Relaxed structures from a DFT study of interstitial As in ZnO (P63mc)

They can include metastable forms and reference structures, such as a clean host or a free molecule. Learned potentials proposed many of the starting structures, and made any amorphous part.

A periodic cell (AsO70Zn70, charge +1), relaxed in r2SCAN:
141
Lattice="9.7064 5.604 -5.2116 3.2355 11.208 5.2116 11.3242 -2.802 5.2116" pbc="T T T"
O 11.351 4.702 -3.259
O 8.082 4.65 -3.217
O 9.537 7.502 -3.244
Zn 6.475 3.714 -2.57
Zn 9.713 3.738 -2.612
Zn 7.983 6.511 -2.597
Zn 11.095 6.563 -2.588
O 1.5 0.875 -0.73
O 11.341 6.535 -0.651
O 12.951 9.318 -0.686
O 6.464 3.696 -0.582
O 9.717 3.742 -0.637
O 16.155 3.692 -0.607
O 12.958 3.766 -0.647
O 8.079 6.505 -0.628
O 9.711 9.321 -0.6
O 11.304 12.134 -0.606
O 14.714 6.667 -0.394
Zn 3.007 2.014 -0.324
Zn 9.687 1.878 0.01
Zn 12.912 1.873 -0.023
Zn 8.091 4.65 0.019
Zn 4.864 4.678 0.005
Zn 11.326 4.671 0.012
Zn 17.756 4.672 0.008
Zn 6.472 7.447 0.01
Zn 9.691 7.441 -0.011
Zn 12.921 7.497 -0.004
Zn 14.552 10.242 0.011
Zn 8.105 10.27 0.042
Zn 11.345 10.263 -0.027
Zn 12.929 13.049 0.011
Zn 6.423 1.847 0.058
Zn 14.572 4.604 0.086
Zn 16.424 7.602 0.211
Zn 3.912 0.5 1.607
O 2.744 2.013 1.659
O 12.941 1.906 1.944
O 9.774 1.894 1.982
O 16.22 1.874 1.977
O 4.833 4.628 1.981
O 1.591 4.706 1.998
O 8.116 4.691 1.992
O 11.325 4.678 1.973
O 14.54 4.676 2.016
O 17.734 4.689 1.985
O 6.459 7.405 1.976
O 9.717 7.449 1.952
O 12.938 7.456 1.96
O 19.423 7.506 2.029
O 14.55 10.219 1.979
O 8.081 10.26 2.046
O 11.358 10.288 1.952
O 17.814 10.286 2.013
O 16.115 12.944 1.973
O 9.668 13.047 2.044
O 12.921 13.077 1.993
O 6.649 1.97 2.109
O 16.224 7.5 2.124
Zn 14.568 0.998 2.519
Zn 6.411 9.284 2.507
Zn 9.763 9.316 2.52
Zn 11.376 0.934 2.614
Zn 3.201 3.691 2.552
Zn 12.915 3.745 2.642
Zn 16.154 3.729 2.632
Zn 9.718 3.751 2.632
Zn 4.821 6.509 2.61
Zn 11.328 6.534 2.616
Zn 21.031 6.549 2.628
Zn 8.105 6.556 2.628
Zn 14.564 6.556 2.604
Zn 12.932 9.309 2.615
Zn 11.312 12.135 2.632
Zn 14.491 12.07 2.613
Zn 17.803 12.161 2.622
Zn 16.085 14.774 2.617
Zn 8.302 0.863 2.689
Zn 6.489 3.863 2.674
Zn 17.852 6.524 2.669
Zn 16.194 9.398 2.668
Zn 19.42 9.362 2.667
Zn 8.059 12.126 2.66
As 5.639 0.664 3.084
O 14.557 1.061 4.493
O 6.362 9.264 4.475
O 9.798 9.299 4.492
O 9.655 -1.883 4.587
O 11.371 0.924 4.588
O 16.174 3.738 4.599
O 6.517 3.772 4.639
O 9.727 3.751 4.605
O 12.93 3.767 4.601
O 4.822 6.495 4.583
O 11.332 6.548 4.585
O 14.55 6.535 4.575
O 17.821 6.521 4.641
O 8.102 6.571 4.602
O 3.195 9.309 4.592
O 12.951 9.335 4.577
O 19.405 9.334 4.646
O 16.177 9.363 4.638
O 14.53 12.149 4.584
O 17.779 12.142 4.607
O 21.032 12.107 4.608
O 11.279 12.158 4.622
O 8.202 0.962 4.67
O 7.978 12.104 4.751
Zn 8.085 10.046 4.899
Zn 11.269 -0.946 5.208
Zn 12.942 1.916 5.244
Zn 11.329 4.704 5.247
Zn 14.559 4.679 5.218
Zn 6.435 7.436 5.21
Zn 9.733 7.474 5.248
Zn 12.949 7.474 5.218
Zn 16.171 7.463 5.158
Zn 4.815 10.244 5.17
Zn 11.345 10.274 5.207
Zn 14.54 10.284 5.22
Zn 19.427 13.044 5.209
Zn 22.627 13.07 5.226
Zn 9.815 1.902 5.276
Zn 8.142 4.719 5.255
Zn 17.796 10.281 5.252
Zn 21.028 10.259 5.264
O 7.934 9.838 6.852
O 16.14 7.439 7.135
O 11.313 4.686 7.216
O 14.551 4.654 7.193
O 9.721 7.481 7.219
O 12.943 7.456 7.191
O 11.351 10.255 7.168
O 14.528 10.29 7.186
O 17.782 10.28 7.257
Zn 16.122 9.295 7.722
Zn 12.925 3.758 7.844
Zn 11.33 6.547 7.847
Zn 14.545 6.514 7.826
Zn 12.943 9.308 7.828
Zn 9.669 9.374 7.802

A periodic cell (AsO70Zn70, charge +3), relaxed in r2SCAN:
141
Lattice="9.7064 5.604 -5.2116 3.2355 11.208 5.2116 11.3242 -2.802 5.2116" pbc="T T T"
Zn 11.478 6.512 -3.529
O 8.084 4.597 -3.369
O 11.325 4.605 -3.377
O 9.702 7.421 -2.919
Zn 6.456 3.729 -2.645
Zn 9.709 3.67 -2.644
As 9.703 6.133 -1.561
O 6.476 3.747 -0.667
O 16.082 3.735 -0.682
O 9.696 3.688 -0.602
O 12.883 3.772 -0.642
O 14.495 6.558 -0.637
O 12.925 9.351 -0.634
O 9.72 9.468 -0.591
O 11.338 12.174 -0.641
O 1.661 0.927 -0.481
O 19.369 3.729 -0.466
O 8.352 6.616 -0.478
O 11.058 6.618 -0.472
Zn 3.408 1.999 -0.152
Zn 17.607 4.774 -0.169
Zn 9.709 1.81 0.01
Zn 6.484 1.866 -0.014
Zn 12.937 1.892 -0.026
Zn 4.874 4.705 -0.01
Zn 14.505 4.693 0.001
Zn 6.481 7.496 -0.037
Zn 12.934 7.521 0.005
Zn 16.119 7.498 0.03
Zn 14.556 10.277 0.04
Zn 8.05 10.353 0.008
Zn 11.379 10.355 0.047
Zn 12.975 13.031 0.006
Zn 8.046 4.506 0.131
Zn 11.319 4.55 0.15
Zn 9.703 7.926 0.478
Zn 19.251 3.702 1.675
O 16.197 1.892 1.937
O 3.318 1.953 1.865
O 17.702 4.745 1.858
O 6.51 7.433 1.919
O 4.802 -0.896 1.979
O 6.459 1.895 1.953
O 9.696 1.898 1.981
O 12.943 1.91 1.95
O 1.613 4.654 1.974
O 4.865 4.675 1.952
O 8.082 4.665 2.037
O 14.535 4.692 1.968
O 12.907 7.475 1.968
O 16.143 7.484 1.999
O 19.406 7.457 2
O 8.116 10.262 1.976
O 11.336 10.263 2.016
O 14.539 10.257 2.01
O 17.764 10.253 2.027
O 12.961 13.041 1.981
O 9.732 13.074 1.953
O 16.155 13.071 2.01
O 11.303 4.683 2.06
O 9.704 7.525 2.291
Zn 14.567 0.989 2.544
Zn 4.863 0.958 2.604
Zn 8.07 0.992 2.592
Zn 11.329 1.033 2.568
Zn 6.44 3.736 2.649
Zn 16.15 3.748 2.564
Zn 3.247 3.778 2.609
Zn 12.953 3.755 2.635
Zn 4.885 6.529 2.601
Zn 14.535 6.549 2.623
Zn 17.764 6.565 2.602
Zn 6.518 9.286 2.563
Zn 19.399 9.349 2.611
Zn 8.121 12.141 2.551
Zn 11.329 12.142 2.616
Zn 17.778 12.127 2.612
Zn 16.166 14.94 2.598
Zn 9.69 3.736 2.691
Zn 8.059 6.512 2.694
Zn 11.357 6.536 2.708
Zn 21.03 6.638 2.658
Zn 12.945 9.329 2.678
Zn 16.149 9.337 2.67
Zn 14.569 12.107 2.656
Zn 9.72 9.467 2.787
O 14.567 1.025 4.522
O 16.245 3.749 4.53
O 3.244 9.269 4.492
O 6.535 9.277 4.533
O 8.134 12.124 4.528
O 20.965 12.12 4.531
O 8.053 1.019 4.564
O 11.315 0.994 4.58
O 6.45 3.742 4.607
O 9.702 3.746 4.64
O 12.957 3.749 4.592
O 4.873 6.52 4.571
O 8.084 6.505 4.646
O 14.569 6.534 4.601
O 17.817 6.54 4.577
O 19.386 9.38 4.587
O 11.325 12.129 4.591
O 14.566 12.104 4.639
O 17.768 12.156 4.588
Zn 11.322 -0.89 4.682
O 11.346 6.534 4.665
O 12.961 9.34 4.666
O 16.162 9.337 4.658
O 9.725 9.368 4.718
Zn 4.878 10.1 5.046
Zn 22.636 12.896 5.045
Zn 9.677 1.889 5.245
Zn 12.951 1.9 5.221
Zn 11.338 4.657 5.236
Zn 14.597 4.651 5.175
Zn 9.698 7.464 5.211
Zn 16.185 7.458 5.22
Zn 8.068 10.286 5.224
Zn 17.778 10.304 5.216
Zn 21.027 10.264 5.187
Zn 19.391 13.083 5.174
Zn 8.069 4.646 5.271
Zn 6.479 7.434 5.254
Zn 12.96 7.456 5.256
Zn 11.354 10.29 5.287
Zn 14.568 10.262 5.321
O 14.589 4.621 7.145
O 11.328 4.633 7.204
O 9.677 7.465 7.191
O 12.938 7.456 7.246
O 16.209 7.452 7.215
O 17.806 10.295 7.22
O 11.313 10.296 7.277
O 14.566 10.264 7.388
Zn 14.575 6.478 7.727
Zn 12.965 3.736 7.808
Zn 11.276 6.504 7.769
Zn 9.64 9.333 7.765
Zn 12.882 9.301 7.808
Zn 16.255 9.299 7.801

A periodic cell (AsO70Zn70, atomic moments summing to 0.6 μB), relaxed in r2SCAN:
141
Lattice="9.7064 5.604 -5.2116 3.2355 11.208 5.2116 11.3242 -2.802 5.2116" pbc="T T T"
O 8.085 4.648 -3.275
O 11.333 4.679 -3.296
O 9.717 7.465 -3.268
Zn 9.725 3.75 -2.675
Zn 8.118 6.496 -2.658
Zn 6.467 3.736 -2.632
Zn 11.335 6.53 -2.64
O 14.531 6.523 -0.768
O 1.606 0.926 -0.704
O 12.931 3.747 -0.667
O 9.731 3.759 -0.702
O 8.095 6.53 -0.686
O 11.32 6.533 -0.669
O 6.476 3.734 -0.644
O 16.178 3.786 -0.631
Zn 16.299 7.541 -0.63
O 9.752 9.344 -0.637
O 12.985 9.319 -0.631
O 11.314 12.133 -0.634
Zn 3.203 1.868 -0.076
Zn 9.724 1.91 -0.079
Zn 4.831 4.668 -0.079
Zn 8.12 4.672 -0.084
Zn 6.477 1.872 -0.013
Zn 12.937 1.884 -0.039
Zn 11.328 4.68 -0.003
Zn 14.536 4.696 -0.014
Zn 17.794 4.73 -0.006
Zn 12.949 7.44 -0.016
Zn 9.705 7.466 -0.044
Zn 14.611 10.245 -0.006
Zn 11.375 10.268 -0.007
Zn 12.931 13.084 -0.042
Zn 6.473 7.357 0.063
Zn 8.171 10.3 0.062
As 15.862 7.298 1.631
O 12.916 1.805 1.931
O 3.213 1.885 1.908
O 9.756 1.902 1.89
O 4.823 4.694 1.893
O 8.136 4.701 1.887
O 19.552 7.448 1.947
O 9.633 7.485 1.928
O 12.92 13.089 1.939
O 16.176 13.096 1.947
O 6.488 1.879 1.997
O 16.193 1.898 1.966
O 14.433 4.514 1.956
O 1.684 4.683 1.971
O 11.291 4.654 1.971
O 17.815 4.677 1.979
O 6.433 7.427 2.023
O 12.734 7.445 1.953
O 8.116 10.294 2.023
O 11.356 10.275 1.971
O 14.573 10.295 1.979
O 17.844 10.409 1.951
O 9.71 13.079 1.965
Zn 8.176 0.897 2.405
Zn 6.48 3.831 2.407
Zn 4.806 0.909 2.47
Zn 6.455 9.341 2.511
Zn 11.307 0.922 2.611
Zn 14.569 0.965 2.57
Zn 12.834 3.623 2.624
Zn 3.276 3.722 2.603
Zn 9.676 3.725 2.605
Zn 16.149 3.783 2.577
Zn 4.811 6.519 2.635
Zn 8.065 6.534 2.612
Zn 11.166 6.505 2.624
Zn 21.151 6.517 2.6
Zn 9.736 9.334 2.572
Zn 12.969 9.295 2.578
Zn 19.351 9.305 2.592
Zn 11.324 12.142 2.585
Zn 8.106 12.154 2.628
Zn 14.537 12.194 2.557
Zn 17.836 12.262 2.601
Zn 16.173 14.965 2.573
Zn 14.141 6.304 2.762
Zn 18.2 6.372 2.851
O 16.936 7.911 2.925
Zn 16.233 9.776 2.85
O 8.229 0.893 4.368
O 6.507 3.879 4.37
O 14.546 0.937 4.539
O 3.237 9.342 4.536
O 6.458 9.336 4.509
O 9.704 9.329 4.542
O 14.556 12.166 4.529
O 9.687 -1.866 4.604
O 11.35 0.937 4.574
O 9.69 3.728 4.577
O 12.926 3.733 4.591
O 16.165 3.741 4.552
O 4.844 6.523 4.605
O 11.315 6.527 4.591
O 8.103 6.561 4.576
O 12.943 9.332 4.554
O 19.4 9.335 4.578
O 8.098 12.148 4.606
O 21.016 12.137 4.576
O 11.329 12.152 4.572
O 17.817 12.185 4.575
O 14.521 6.516 4.66
O 17.933 6.424 4.788
O 16.143 9.524 4.787
Zn 16.242 7.515 5.02
Zn 8.074 10.246 5.138
Zn 4.858 10.278 5.149
Zn 11.312 10.258 5.133
Zn 11.334 -0.94 5.169
Zn 9.72 1.853 5.199
Zn 12.952 1.863 5.215
Zn 8.083 4.692 5.204
Zn 11.305 4.66 5.222
Zn 6.47 7.486 5.171
Zn 9.708 7.484 5.216
Zn 21.025 10.27 5.194
Zn 19.433 13.124 5.2
Zn 22.649 13.064 5.167
Zn 14.562 4.639 5.251
Zn 12.917 7.494 5.252
Zn 14.461 10.349 5.277
Zn 17.855 10.337 5.269
O 16.186 7.479 7.073
O 8.092 10.25 7.121
O 11.331 10.238 7.107
O 11.288 4.649 7.193
O 14.54 4.666 7.212
O 9.752 7.525 7.184
O 12.929 7.459 7.212
O 14.502 10.269 7.236
O 17.826 10.291 7.231
Zn 16.171 9.329 7.721
Zn 12.914 3.742 7.813
Zn 11.317 6.51 7.811
Zn 14.598 6.56 7.756
Zn 12.906 9.314 7.846
Zn 9.714 9.385 7.815

A periodic cell (AsO70Zn70, charge +2, atomic moments summing to 0.7 μB), relaxed in r2SCAN:
141
Lattice="9.7064 5.604 -5.2116 3.2355 11.208 5.2116 11.3242 -2.802 5.2116" pbc="T T T"
O 11.397 4.705 -3.276
O 9.599 7.492 -3.25
O 8.084 4.655 -3.222
Zn 6.472 3.727 -2.572
Zn 9.724 3.757 -2.626
Zn 8.016 6.523 -2.613
Zn 11.15 6.563 -2.577
O 1.528 0.904 -0.698
O 16.149 3.734 -0.658
O 9.723 3.756 -0.651
O 12.962 3.759 -0.651
O 12.965 9.331 -0.668
O 6.463 3.69 -0.577
O 8.084 6.509 -0.638
O 11.356 6.535 -0.641
O 9.718 9.32 -0.593
O 11.304 12.139 -0.598
O 14.725 6.712 -0.47
Zn 3.028 2.033 -0.268
Zn 6.419 1.843 0.025
Zn 9.69 1.896 -0.018
Zn 12.92 1.86 -0.019
Zn 4.873 4.689 0.008
Zn 8.093 4.653 0.008
Zn 11.331 4.67 0.009
Zn 17.76 4.68 0.012
Zn 6.477 7.446 0.009
Zn 9.696 7.435 -0.015
Zn 12.898 7.524 0.024
Zn 11.35 10.269 -0.02
Zn 14.554 10.274 0.033
Zn 12.919 13.073 0.017
Zn 14.559 4.575 0.095
Zn 8.115 10.259 0.068
Zn 16.431 7.659 0.24
Zn 3.89 0.327 1.484
O 2.946 1.933 1.762
O 12.949 1.903 1.947
O 9.767 1.903 1.965
O 16.216 1.886 1.965
O 4.845 4.648 1.981
O 1.611 4.667 1.997
O 8.119 4.683 1.983
O 11.335 4.668 1.97
O 14.55 4.683 2.01
O 17.751 4.689 1.979
O 6.464 7.407 1.976
O 9.732 7.434 1.95
O 12.953 7.455 1.971
O 19.416 7.475 2.02
O 14.555 10.219 1.996
O 11.37 10.293 1.96
O 17.815 10.251 2.018
O 16.126 12.919 1.967
O 12.922 13.088 2.001
O 16.22 7.492 2.132
O 8.092 10.248 2.075
O 9.669 13.052 2.058
O 6.546 1.964 2.163
Zn 14.575 0.992 2.532
Zn 6.406 9.283 2.508
Zn 9.785 9.301 2.507
Zn 11.378 0.942 2.606
Zn 3.233 3.71 2.575
Zn 12.926 3.744 2.643
Zn 16.166 3.734 2.633
Zn 9.725 3.759 2.635
Zn 4.821 6.526 2.616
Zn 11.342 6.522 2.618
Zn 21.032 6.541 2.635
Zn 8.111 6.554 2.619
Zn 14.567 6.552 2.634
Zn 12.938 9.312 2.633
Zn 11.315 12.139 2.638
Zn 14.489 12.072 2.619
Zn 17.806 12.122 2.619
Zn 16.084 14.728 2.627
Zn 8.317 0.88 2.67
Zn 6.492 3.907 2.694
Zn 17.842 6.515 2.692
Zn 19.421 9.329 2.676
Zn 16.187 9.389 2.692
Zn 8.058 12.12 2.662
As 5.63 0.679 3.095
O 14.564 1.059 4.511
O 6.367 9.264 4.482
O 9.832 9.27 4.487
O 9.651 -1.869 4.584
O 11.353 0.933 4.581
O 8.143 0.969 4.634
O 9.721 3.741 4.604
O 16.178 3.742 4.595
O 6.517 3.801 4.647
O 12.943 3.754 4.6
O 4.812 6.515 4.588
O 11.351 6.515 4.585
O 14.559 6.536 4.598
O 8.104 6.571 4.592
O 3.189 9.328 4.59
O 12.953 9.33 4.597
O 14.533 12.149 4.59
O 17.791 12.144 4.603
O 21.024 12.112 4.611
O 11.279 12.158 4.638
O 17.822 6.528 4.66
O 19.409 9.321 4.655
O 16.183 9.365 4.656
O 7.984 12.067 4.774
Zn 8.115 9.979 4.853
Zn 4.81 10.253 5.143
Zn 11.268 -0.938 5.199
Zn 12.935 1.908 5.243
Zn 14.563 4.675 5.224
Zn 6.436 7.43 5.207
Zn 9.752 7.441 5.228
Zn 12.946 7.465 5.227
Zn 16.176 7.472 5.191
Zn 11.349 10.277 5.208
Zn 14.544 10.284 5.228
Zn 19.426 13.066 5.199
Zn 22.618 13.081 5.221
Zn 9.786 1.892 5.269
Zn 8.153 4.73 5.265
Zn 11.337 4.669 5.254
Zn 17.807 10.283 5.26
Zn 21.025 10.261 5.272
O 7.958 9.81 6.853
O 11.319 4.642 7.221
O 14.545 4.657 7.199
O 9.725 7.427 7.199
O 12.921 7.459 7.201
O 16.135 7.455 7.166
O 11.304 10.277 7.184
O 14.512 10.291 7.198
O 17.789 10.28 7.265
Zn 16.124 9.319 7.741
Zn 11.331 6.498 7.849
Zn 14.53 6.519 7.821
Zn 9.679 9.291 7.764
Zn 12.92 9.312 7.823
Zn 12.94 3.727 7.85

A periodic cell (AsO36Zn36, charge +1), relaxed in r2SCAN:
73
Lattice="9.7064 0 0 4.8532 8.406 0 0 0 10.4233" pbc="T T T"
Zn 6.468 1.832 0.04
Zn 8.116 4.686 0.047
Zn 11.335 4.71 0.043
Zn 4.844 4.689 0.053
O 9.819 1.974 1.847
O 12.988 7.335 1.841
O 3.12 1.968 1.856
O 9.665 7.33 1.856
O 4.874 4.63 2.01
O 8.07 4.624 2.003
O 11.325 4.736 2.01
O 6.474 7.504 1.958
Zn 8.412 0.784 2.203
O 6.485 1.792 2.244
Zn 4.493 0.756 2.277
Zn 1.605 0.959 2.627
Zn 3.219 3.776 2.614
Zn 9.722 3.777 2.615
Zn 4.891 6.5 2.596
Zn 8.045 6.485 2.595
Zn 6.471 3.746 2.685
Zn 11.33 6.61 2.668
As 6.498 0.75 3.966
O 8.507 0.691 4.227
O 4.447 0.696 4.268
O 1.615 0.948 4.578
O 3.266 3.706 4.583
O 9.689 3.708 4.585
O 6.481 3.903 4.646
O 4.892 6.488 4.555
O 8.063 6.493 4.555
O 11.335 6.436 4.686
Zn 6.478 7.481 5.145
Zn 3.224 1.86 5.207
Zn 9.71 1.859 5.198
Zn 11.334 4.569 5.216
Zn 9.654 7.373 5.209
Zn 13.018 7.377 5.211
Zn 4.812 4.694 5.263
Zn 8.148 4.701 5.264
Zn 6.473 2.271 5.625
O 6.471 7.478 7.122
O 3.27 1.879 7.177
O 9.664 1.876 7.171
O 11.325 4.641 7.179
O 4.864 4.673 7.229
O 8.079 4.675 7.229
O 9.7 7.51 7.169
O 12.948 7.511 7.171
O 6.468 1.958 7.474
Zn 1.613 0.935 7.714
Zn 11.319 6.52 7.726
Zn 3.235 3.75 7.827
Zn 9.706 3.747 7.821
Zn 4.869 6.561 7.784
Zn 8.07 6.563 7.791
Zn 4.827 0.923 7.896
Zn 8.106 0.925 7.898
Zn 6.471 3.873 8.02
O 1.626 0.92 9.685
O 4.908 6.514 9.748
O 11.33 6.525 9.694
O 3.237 3.791 9.787
O 9.723 3.795 9.781
O 8.062 6.516 9.754
O 4.843 0.925 9.887
O 8.108 0.925 9.897
O 6.477 3.708 9.967
Zn 3.178 1.923 10.319
Zn 9.784 1.929 10.309
Zn 9.711 7.394 10.326
Zn 12.961 7.382 10.307
Zn 6.486 7.494 10.406

A periodic cell (AsO36Zn36, atomic moments summing to 0.7 μB), relaxed in r2SCAN:
73
Lattice="9.7064 0 0 4.8532 8.406 0 0 0 10.4233" pbc="T T T"
Zn 6.487 1.838 0.041
Zn 9.69 1.826 0.029
Zn 4.93 4.699 0.025
Zn 11.266 4.718 0.019
Zn 6.457 7.287 0.016
Zn 9.707 7.334 0.005
Zn 8.103 4.481 0.053
Zn 3.214 2.449 0.546
O 6.451 1.882 2.002
O 9.733 1.879 1.991
O 8.092 4.625 2.013
O 4.872 4.701 2.001
O 11.313 4.704 1.997
O 6.482 7.482 1.976
O 9.7 7.488 1.974
O 12.945 7.483 1.959
O 3.241 2.049 2.394
Zn 1.617 0.921 2.629
Zn 4.861 0.922 2.635
Zn 8.091 0.939 2.572
Zn 9.722 3.738 2.642
Zn 8.092 6.508 2.567
Zn 4.852 6.581 2.617
Zn 11.327 6.582 2.616
Zn 6.46 3.74 2.651
Zn 3.236 4.002 2.812
O 8.092 0.941 4.536
O 8.1 6.522 4.53
O 1.602 0.933 4.597
O 4.878 0.932 4.601
O 6.476 3.769 4.609
O 9.725 3.768 4.6
O 4.846 6.557 4.574
O 11.344 6.558 4.576
O 3.247 3.863 4.721
Zn 3.241 1.932 5.078
Zn 6.5 1.888 5.187
Zn 9.687 1.891 5.178
Zn 6.495 7.455 5.161
Zn 9.7 7.456 5.176
Zn 12.951 7.502 5.229
Zn 4.905 4.73 5.308
Zn 8.105 4.688 5.252
Zn 11.296 4.729 5.306
O 3.232 1.939 7.044
O 6.507 1.9 7.139
O 9.663 1.9 7.133
O 6.473 7.411 7.111
O 9.705 7.419 7.126
O 8.091 4.676 7.212
O 12.944 7.495 7.195
O 4.864 4.683 7.258
O 11.312 4.687 7.258
Zn 1.576 0.919 7.578
Zn 4.884 0.926 7.603
Zn 8.085 0.951 7.849
Zn 3.233 3.731 7.836
Zn 6.479 3.734 7.835
Zn 9.695 3.732 7.832
Zn 4.855 6.57 7.832
Zn 11.323 6.573 7.832
Zn 8.087 6.554 7.863
O 1.15 0.627 9.549
As 3.19 0.714 9.601
O 5.262 0.693 9.576
O 8.081 0.939 9.809
O 6.452 3.673 9.811
O 9.75 3.666 9.81
O 3.243 3.954 9.814
O 8.092 6.29 9.841
O 4.817 6.496 9.796
O 11.344 6.519 9.796
Zn 12.945 7.486 10.396

A periodic cell (AsO36Zn36, atomic moments summing to 0.7 μB), relaxed in r2SCAN:
73
Lattice="9.7064 0 0 4.8532 8.406 0 0 0 10.4233" pbc="T T T"
Zn 9.766 1.821 0.042
Zn 4.857 4.639 0.046
Zn 8.132 4.626 0.016
Zn 11.413 4.591 0.044
Zn 12.973 7.472 0.009
Zn 6.419 1.826 0.053
O 2.167 2.025 1.212
As 3.787 2.242 1.902
O 9.785 7.308 1.944
O 6.583 7.56 1.945
O 6.455 1.864 2.048
O 9.508 1.887 2.02
O 8.15 4.656 1.981
O 11.393 4.719 2.022
O 5.081 4.943 1.996
O 12.977 7.497 1.994
Zn 1.395 0.93 2.638
Zn 9.782 3.741 2.573
Zn 6.529 3.756 2.609
Zn 8.11 6.504 2.574
Zn 11.405 6.54 2.644
Zn 4.955 6.745 2.624
Zn 8.005 0.918 2.685
Zn 5.041 0.58 2.835
Zn 3.404 4.291 2.823
O 8.121 0.927 4.641
O 1.669 0.995 4.567
O 6.53 3.751 4.592
O 9.757 3.772 4.561
O 8.149 6.532 4.556
O 4.906 6.614 4.59
O 11.389 6.562 4.613
O 3.314 3.877 4.738
O 4.958 0.883 4.754
Zn 3.325 1.939 5.129
Zn 9.717 1.921 5.185
Zn 8.145 4.675 5.24
Zn 6.564 7.502 5.162
Zn 6.556 1.919 5.277
Zn 11.317 4.706 5.268
Zn 5.003 4.769 5.268
Zn 9.748 7.392 5.294
Zn 12.992 7.485 5.293
O 3.262 1.872 7.139
O 9.674 1.898 7.138
O 6.52 7.414 7.11
O 6.522 1.881 7.233
O 8.126 4.648 7.211
O 4.952 4.697 7.213
O 11.327 4.677 7.217
O 9.743 7.414 7.239
O 12.976 7.469 7.253
Zn 1.583 0.905 7.569
Zn 4.902 0.907 7.708
Zn 3.297 3.784 7.695
Zn 8.103 6.511 7.841
Zn 8.124 0.936 7.892
Zn 6.518 3.727 7.9
Zn 9.738 3.721 7.874
Zn 11.37 6.518 7.9
Zn 4.91 6.554 7.859
O 1.474 0.791 9.503
O 4.852 0.874 9.694
O 3.29 3.749 9.657
O 8.072 0.939 9.85
Zn 3.12 1.783 9.844
O 9.762 3.702 9.835
O 4.867 6.511 9.816
O 8.106 6.498 9.806
O 6.49 3.701 9.861
O 11.368 6.491 9.854
Zn 9.734 7.439 10.4
Zn 6.493 7.463 10.395

A periodic cell (AsO36Zn36, charge +2, atomic moments summing to 0.7 μB), relaxed in r2SCAN:
73
Lattice="9.7064 0 0 4.8532 8.406 0 0 0 10.4233" pbc="T T T"
Zn 4.812 4.687 0.098
Zn 8.204 4.692 0.114
O 3.167 1.918 1.87
O 9.771 1.911 1.868
O 11.335 4.655 1.947
O 9.711 7.353 1.882
O 12.955 7.394 1.879
O 6.49 7.474 1.925
O 4.858 4.632 2.045
O 8.096 4.615 2.05
Zn 4.629 0.799 2.293
Zn 8.292 0.834 2.347
Zn 1.615 0.927 2.574
Zn 3.213 3.724 2.608
Zn 9.746 3.721 2.612
Zn 4.887 6.531 2.554
Zn 8.069 6.505 2.588
Zn 11.342 6.509 2.575
O 6.448 1.704 2.725
Zn 6.475 3.754 2.672
O 4.534 0.751 4.314
O 8.322 0.869 4.366
O 1.61 0.959 4.534
As 6.409 1.125 4.474
O 4.858 6.643 4.517
O 8.084 6.552 4.545
O 3.264 3.725 4.582
O 9.724 3.746 4.579
O 6.461 4.051 4.63
O 11.348 6.482 4.554
Zn 4.737 4.854 5.139
Zn 3.193 1.875 5.191
Zn 9.752 1.905 5.2
Zn 11.346 4.638 5.202
Zn 8.188 4.746 5.211
Zn 9.699 7.365 5.188
Zn 6.497 7.511 5.158
Zn 12.95 7.454 5.188
Zn 6.217 2.846 6.067
O 4.971 4.582 7.142
O 6.498 7.458 7.131
O 9.755 7.487 7.149
O 3.301 1.861 7.153
O 9.726 1.877 7.16
O 8.119 4.67 7.196
O 11.377 4.653 7.163
O 12.982 7.479 7.152
Zn 1.646 0.919 7.74
O 6.491 1.996 7.73
Zn 8.179 0.904 7.824
Zn 3.282 3.734 7.788
Zn 9.756 3.742 7.805
Zn 4.891 6.524 7.759
Zn 11.364 6.519 7.761
Zn 8.124 6.574 7.774
Zn 4.813 0.873 7.883
Zn 6.576 4.095 8.207
O 1.648 0.898 9.699
O 3.279 3.749 9.747
O 4.907 6.481 9.726
O 8.092 6.487 9.739
O 11.36 6.506 9.717
O 8.158 0.893 9.836
O 9.736 3.754 9.764
O 4.843 0.885 9.887
Zn 6.501 1.844 9.99
O 6.505 3.761 10.083
Zn 3.198 1.893 10.337
Zn 9.796 1.888 10.334
Zn 9.735 7.369 10.342
Zn 12.983 7.393 10.335
Zn 11.364 4.663 10.407
Zn 6.501 7.461 10.378
